Triclinic Zn4In4GaGe3 from first principles

Zn4In4GaGe3 was modelled from ZnInGa (C2/m) by replacing 75% of the Ga by Ge in an ordered pattern.

Structure relaxed by PBEsol in a DFT program. Relaxed separately: the hybrid HSE06, the machine-learned potential SevenNet-l3i5 and r2SCAN.

Computing times, on virtual CPUs of a shared Intel Xeon server
Method | k-points | One run
PBEsol | 8×7×6 | 5.8 min on 2 CPUs
r2SCAN | 8×7×6 | 4.3 min on 2 CPUs
HSE06 | 8×7×6 | 10 min on 16 CPUs
SevenNet-l3i5 | n/a | under 1 s on 1 CPU
One run is the wall time to compute the 12-atom cell from scratch, at fixed geometry with those k-points, plus any analysis of its bands, orbitals and charges, which differs between methods.

HSE06 tends to make a metal's bands too wide and its moments too large, so a GGA is often nearer to measurement. The density of states is a broadened average over interpolated bands, and can be 20% or more from the value at the Fermi level itself. The k-mesh alone changes the proportions of a cell here by 3.0%, so axial ratios and single lattice constants are uncertain by about that much.

The crystal is triclinic (P1). Its primitive cell in POSCAR format:
Zn4In4GaGe3
1.0
5.0522 -2.0709 -0.0791
0.5871 1.9994 5.8673
-4.9334 -5.8896 0.0551
Zn Ge Ga In
4 3 1 4
Direct
0.1302 0.1852 0.0197
0.6209 0.1849 0.5137
0.8735 0.8131 0.9853
0.3668 0.8131 0.4829
0.9639 0.5516 0.1983
0.4656 0.5565 0.7019
0.5432 0.4502 0.2991
0.0412 0.4408 0.7959
0.5531 0.1646 0.8734
0.0469 0.162 0.3731
0.4473 0.8368 0.126
0.9473 0.8412 0.6307

At 0 K, SevenNet-l3i5 finds no imaginary vibration in a supercell of 48 atoms. In PBEsol it is unstable against its elements.

Formation energy (eV/atom): PBEsol gives 0.083, HSE06 gives 0.128, SevenNet-l3i5 gives 0.070, r2SCAN gives 0.139
Volume per atom (Å³): PBEsol gives 19.55, HSE06 gives 20.47, SevenNet-l3i5 gives 21.00, r2SCAN gives 19.98
Bulk modulus (GPa): SevenNet-l3i5 gives 46
Density of states within 0.4 eV of E_F (states/eV per atom): PBEsol gives 0.35, HSE06 gives 0.31, r2SCAN gives 0.33

It has no band gap in PBEsol. It has none in HSE06 either.